Computed properties of Ti3AuZn2 (P4mm)

Ti3AuZn2 was built from Ti3RhZn2 (P4mm) by replacing Rh by Au.

How was it computed?
The DFT code relaxed the cell in PBEsol, with the DFT code's soft PAW datasets, plane waves to 420 eV, Gaussian smearing of 0.1 eV. A copy was also relaxed with the hybrid HSE06.

Computing times, on virtual CPUs of a shared AMD EPYC server
Method | k-points | One run
PBEsol | 12×12×4 | 43 s on 1 CPU
r2SCAN | 12×12×4 | 37 s on 1 CPU
HSE06 | 10×10×3 | 63 s on 4 CPUs
HSE03 | 10×10×3 | 61 s on 4 CPUs
One run is the wall time to compute the 6-atom cell from scratch, at fixed geometry with those k-points, plus any analysis of its bands, orbitals and charges, which differs between methods.

The plasma energy is the unscreened one, from the bands' slopes on the Fermi surface, which was sampled on a fine grid of its own, and not on the k-mesh. It is not the plasmon's energy, which is shifted by transitions between bands. Among metals that have been measured, Drude fits to optical data mostly come within 10% of such values for simple and noble metals. They are up to about 40% lower for transition metals and their compounds, and lower still for strongly correlated ones. The mean over directions is a root mean square, and can be far from the value in any one direction: here the values in the basal plane and along c differ by a factor of up to 4.4. Spin-orbit coupling can matter with Au: in tests on metals with 5d elements, it lowered the plasma energy by 5% typically and 17% at most. The resistivity is only the part that phonons cause in a perfect, ordered crystal, by the Boltzmann equation with harmonic phonons and no thermal expansion. In tests, half of 74 compounds measured 1.1 to 2 times r2SCAN's value, or 1.2 to 2.1 times PBEsol's, in part from their defects. A quarter measured more, carbides often several times as much, and a few about a third less than was computed. Spin-orbit coupling is left out, and can matter with Au: in tests with Ta, W, Re, Ir and Pt, leaving it out put the resistivity 4 to 36% low. The mean over directions is the inverse of the mean conductivity, and is near a polycrystal's value. HSE06 tends to make a metal's bands too wide and its moments too large, so a GGA is often nearer to measurement.

Where are the atoms?
The crystal is tetragonal (P4mm). Its primitive cell in JSON:
{"lattice_angstrom": [[3.1953, 0.0, 0.0], [0.0, 3.1953, 0.0], [0.0, 0.0, 9.1287]], "species": ["Ti", "Ti", "Ti", "Zn", "Zn", "Au"], "fractional": [[0.0, 0.0, 0.0128], [0.0, 0.0, 0.3436], [0.5, 0.5, 0.5213], [0.0, 0.0, 0.6848], [0.5, 0.5, 0.1834], [0.5, 0.5, 0.8451]]}

What is known of its stability?
At 0 K, PBEsol finds no imaginary vibration in a supercell of 192 atoms.

What does the calculation predict?
Property | PBEsol | HSE06
Formation energy (eV/atom) | −0.259 | −0.228
Volume per atom (Å³) | 15.53 | 15.96
Resistivity from phonons at 300 K (mean over directions), in μΩ cm | 64.0 | n/a
Drude plasma energy (mean over directions), in eV | 2.37 | n/a

It has no band gap in PBEsol, and the states at the Fermi level are mainly Ti d. It has none in HSE06 or HSE03 either.